Ti2SnS5Te (P1)

Ti2SnS5Te was derived from Hf3S5Te (R3; itself made from HfS2 by substitution) by replacing 33.3% of the Hf by Sn in an ordered pattern, then replacing Hf by Ti.

The geometry is from r2SCAN+D3(BJ) (our DFT code, 500 eV cutoff). Single-point runs followed with the hybrid HSE06+D3(BJ) (VASP). Values from rVV10 (our DFT code) follow a separate relaxation.

Computing times, on virtual CPUs of a shared AMD EPYC server
Method | k-points | One run
r2SCAN+D3(BJ) (our DFT code) | 6×6×6 | 2.7 min on 1 CPU
rVV10 (our DFT code) | 6×6×6 | 1.7 min on 1 CPU
r2SCAN+SOC (our DFT code) | 6×6×6 | 4.5 min on 4 CPUs
HISS+SOC (our DFT code) | 3×3×4 | 7.3 min on 4 CPUs
HSE06+D3(BJ) (VASP) | 3×3×4 | not given
One run is the wall time to compute the 9-atom cell from scratch, at fixed geometry with those k-points, plus any analysis of its bands, orbitals and charges, which differs between methods.

Spin-orbit coupling is left out of the properties listed below, though the crystal holds Te. The formation energy's elemental references include the S8 molecule. The density of states is a broadened average over interpolated bands, and can be 20% or more from the value at the Fermi level itself.

The crystal is triclinic (P1). Its primitive cell in extended XYZ format, in Å:
9
Lattice="3.0974 1.76 6.0192 -3.2042 1.8601 6.049 0.034 -3.5351 6.0072" pbc="T T T"
S -0.204 0.049 4.668
S 1.025 1.852 7.493
S 1.022 -1.832 7.355
S 0.048 -0.079 10.691
S -2.069 0.112 7.492
Te -0.013 0.214 16.349
Sn -1.168 1.789 11.966
Ti -0.954 1.752 6.169
Ti 1.917 0.103 12.187

Property | r2SCAN+D3(BJ) | HSE06+D3(BJ) | rVV10
Band gap (eV) | 0.07 | 0.51 | 0.00
Formation energy (eV/atom) | −1.078 | n/a | −0.961
Volume per atom (Å³) | 22.54 | n/a | 23.09
Bulk modulus (GPa) | n/a | n/a | 34
Density of states at E_F (states/eV per atom) | n/a | n/a | 0.30

Local-orbital LDA in the program SIESTA disagrees on the volume per atom, giving 20.82 Å³.

At 0 K, r2SCAN+D3(BJ) finds no imaginary vibration at the zone centre.